PdIn3 (Cmcm)

The starting structure is a calculated one from the Alexandria database (agm003297092).

Method
The geometry is from r2SCAN (VASP, 450 eV cutoff) under symmetry constraints. Values from PBEsol (GPAW), the machine-learned potential PET-OMat-S and N12 (VASP) follow a separate relaxation.

Computing times, on virtual CPUs of a shared AMD EPYC server
Method | k-points | One run
r2SCAN (VASP) | 10×10×4 | not given
r2SCAN (GPAW) | 10×10×4 | 11 min on 8 CPUs
PBEsol (GPAW) | 10×10×4 | 2.8 min on 8 CPUs
N12 (VASP) | 10×10×4 | not given
SCAN (VASP) | 10×10×4 | not given
PET-OMat-S | n/a | under 1 s on 1 CPU
One run is the wall time to compute the 8-atom cell from scratch, at fixed geometry with those k-points, plus any analysis of its bands, orbitals and charges, which differs between methods.

N12 is a nonseparable gradient functional of the Minnesota family, fitted to molecules and solids. The density of states is a broadened average over interpolated bands, and can be 20% or more from the value at the Fermi level itself.

Structure
The crystal is orthorhombic, Cmcm (No. 63), with a = 4.098 Å, b = 9.811 Å, c = 8.659 Å. Its sites are Pd 4c (0, 0.219, 3/4); In 4c (0, 0.067, 1/4), 8f (0, 0.358, 0.046).

Stability
At 0 K, PET-OMat-S finds no imaginary vibration in a supercell of 32 atoms.

Properties
Method | Formation energy (eV/atom) | Volume per atom (Å³) | Bulk modulus (GPa) | Density of states within 0.4 eV of E_F (states/eV per atom)
r2SCAN | −0.330 | 21.76 | n/a | 0.33
PBEsol | −0.310 | 20.98 | n/a | 0.33
PET-OMat-S | −0.284 | 22.66 | 59 | n/a
N12 | −0.307 | 21.21 | n/a | 0.35

It has no band gap in r2SCAN, and the states at the Fermi level are mainly In p, Pd d and In s.